Relaxed structures: SrCO3

In SrCO3, every Sr atom was replaced by Ca or Ba. Each began in the structure of SrCO3, and the atoms and the lattice relaxed within its symmetry.

SrCO3 (Ama2), relaxed in PBEsol (VASP):
{"group": "Ama2", "cell": {"a": 8.913, "b": 6.702, "c": 4.697}, "sites": [["C", "4b", 0.25, 0.1445, 0.4109], ["O", "4b", 0.25, 0.1138, 0.1395], ["O", "8c", 0.1221, 0.1617, 0.5413], ["Sr", "4a", 0, 0, 0.9763]]}

SrCO3 (Ama2), relaxed in LDA (SIESTA):
{"group": "Ama2", "cell": {"a": 8.845, "b": 6.408, "c": 4.549}, "sites": [["C", "4b", 0.25, 0.148, 0.406], ["O", "4b", 0.25, 0.1475, 0.1213], ["O", "8c", 0.1204, 0.1497, 0.5416], ["Sr", "4a", 0, 0, 0.9987]]}

CaCO3 (Ama2), relaxed in HSE06 (VASP):
{"group": "Ama2", "cell": {"a": 8.477, "b": 6.499, "c": 4.563}, "sites": [["C", "4b", 0.25, 0.1438, 0.4135], ["Ca", "4a", 0, 0, 0.9667], ["O", "4b", 0.25, 0.0996, 0.14], ["O", "8c", 0.1168, 0.1682, 0.5445]]}

CaCO3 (Ama2), relaxed in PBEsol (VASP):
{"group": "Ama2", "cell": {"a": 8.492, "b": 6.382, "c": 4.515}, "sites": [["C", "4b", 0.25, 0.1429, 0.4126], ["Ca", "4a", 0, 0, 0.9716], ["O", "4b", 0.25, 0.1006, 0.1332], ["O", "8c", 0.1158, 0.1662, 0.5459]]}

CaCO3 (Ama2), relaxed in LDA (SIESTA):
{"group": "Ama2", "cell": {"a": 8.483, "b": 6.09, "c": 4.4}, "sites": [["C", "4b", 0.25, 0.1429, 0.409], ["Ca", "4a", 0, 0, 0.9891], ["O", "4b", 0.25, 0.118, 0.1175], ["O", "8c", 0.1149, 0.1575, 0.5468]]}

BaCO3 (Ama2), relaxed in HSE06 (VASP):
{"group": "Ama2", "cell": {"a": 9.301, "b": 7.232, "c": 4.956}, "sites": [["Ba", "4a", 0, 0, 0.9744], ["C", "4b", 0.25, 0.1485, 0.4109], ["O", "4b", 0.25, 0.1262, 0.1536], ["O", "8c", 0.1287, 0.1616, 0.5352]]}

BaCO3 (Ama2), relaxed in r2SCAN (VASP):
{"group": "Ama2", "cell": {"a": 9.298, "b": 7.074, "c": 4.87}, "sites": [["Ba", "4a", 0, 0, 0.99], ["C", "4b", 0.25, 0.1537, 0.4071], ["O", "4b", 0.25, 0.1597, 0.1417], ["O", "8c", 0.1279, 0.1524, 0.5353]]}

BaCO3 (Ama2), relaxed in LDA (SIESTA):
{"group": "Ama2", "cell": {"a": 9.042, "b": 6.909, "c": 4.678}, "sites": [["Ba", "4a", 0, 0, 0.0034], ["C", "4b", 0.25, 0.1614, 0.404], ["O", "4b", 0.25, 0.1914, 0.1297], ["O", "8c", 0.1237, 0.1472, 0.5361]]}

BaCO3 (Ama2), held on the lattice of SrCO3, relaxed in HSE06 (VASP):
{"group": "Ama2", "cell": {"a": 8.9, "b": 6.842, "c": 4.747}, "sites": [["Ba", "4a", 0, 0, 0.9983], ["C", "4b", 0.25, 0.1601, 0.4052], ["O", "4b", 0.25, 0.1944, 0.139], ["O", "8c", 0.1237, 0.1449, 0.5334]]}

BaCO3 (Ama2), held on the lattice of SrCO3, relaxed in PBEsol (VASP):
{"group": "Ama2", "cell": {"a": 8.914, "b": 6.703, "c": 4.696}, "sites": [["Ba", "4a", 0, 0, 0.0039], ["C", "4b", 0.25, 0.1597, 0.4039], ["O", "4b", 0.25, 0.1994, 0.1339], ["O", "8c", 0.1229, 0.1413, 0.5338]]}

BaCO3 (Ama2), held on the lattice of SrCO3, relaxed in r2SCAN (VASP):
{"group": "Ama2", "cell": {"a": 8.959, "b": 6.672, "c": 4.708}, "sites": [["Ba", "4a", 0, 0, 0.0035], ["C", "4b", 0.25, 0.1599, 0.4038], ["O", "4b", 0.25, 0.2054, 0.1369], ["O", "8c", 0.1241, 0.1386, 0.5326]]}

BaCO3 (Ama2), held on the lattice of SrCO3, relaxed in LDA (SIESTA):
{"group": "Ama2", "cell": {"a": 8.844, "b": 6.408, "c": 4.549}, "sites": [["Ba", "4a", 0, 0, 0.0116], ["C", "4b", 0.25, 0.1608, 0.4018], ["O", "4b", 0.25, 0.2172, 0.1281], ["O", "8c", 0.1222, 0.1328, 0.5339]]}
